Crystal record: MgBeZn2Se4 (R3m)

This crystal was modelled from MgBeZn2S4 (R3m; itself made from BeZn3S4 by substitution) by replacing S by Se.

How was it computed?
Structure relaxed by HSE06 in our DFT code. Relaxed separately: r2SCAN (our DFT code) and the machine-learned potential PET-OMAD-S.

Computing times, on virtual CPUs of a shared AMD EPYC server
Method | k-points | One run
HSE06 (our DFT code) | 6×6×6 | 66 s on 6 CPUs
r2SCAN (our DFT code) | 8×8×8 | 1.7 min on 1 CPU
LAK (VASP) | 8×8×8 | not given
LMBJ (VASP) | 8×8×8 | not given
r2SCAN0 (VASP) | 5×5×5 | not given
PET-OMAD-S | n/a | under 1 s on 1 CPU
One run is the wall time to compute the 8-atom cell from scratch, at fixed geometry with those k-points, plus any analysis of its bands, orbitals and charges, which differs between methods. Semilocal runs correct the energies, forces and stresses of HSE06 (our DFT code) for a coarse k-mesh, and a single run's time leaves them out.

Where are the atoms?
The crystal is trigonal (R3m). Its primitive cell in JSON:
{"lattice_angstrom": [[1.9866, 3.4409, 0.0], [-1.9866, 3.4409, 0.0], [0.0, -2.2939, 13.0963]], "species": ["Be", "Mg", "Se", "Se", "Se", "Se", "Zn", "Zn"], "fractional": [[0.7475, 0.7475, 0.2425], [0.4967, 0.4967, 0.4902], [0.9402, 0.9402, 0.8206], [0.1891, 0.1891, 0.5673], [0.431, 0.431, 0.2929], [0.6912, 0.6912, 0.0737], [0.0027, 0.0027, 0.0081], [0.2516, 0.2516, 0.7547]]}

What does the calculation predict?
Band gap (eV): HSE06 gives 2.90, r2SCAN gives 2.46
Formation energy (eV/atom): HSE06 gives −0.969, r2SCAN gives −0.973, PET-OMAD-S gives −0.795
Volume per atom (Å³): HSE06 gives 22.38, r2SCAN gives 22.20, PET-OMAD-S gives 21.86
Bulk modulus (GPa): PET-OMAD-S gives 60
Harmonic-mean electron mass (m_e): r2SCAN gives 0.168
Harmonic-mean hole mass (m_e): r2SCAN gives 0.41

In HSE06 the gap is direct. r2SCAN0 typically makes a semiconductor's gap 0.7 eV too wide. The hybrid r2SCAN0 in the program VASP disagrees on the band gap, giving 3.93 eV.

What is known of its stability?
At 0 K, HSE06 finds no imaginary vibration at the zone centre.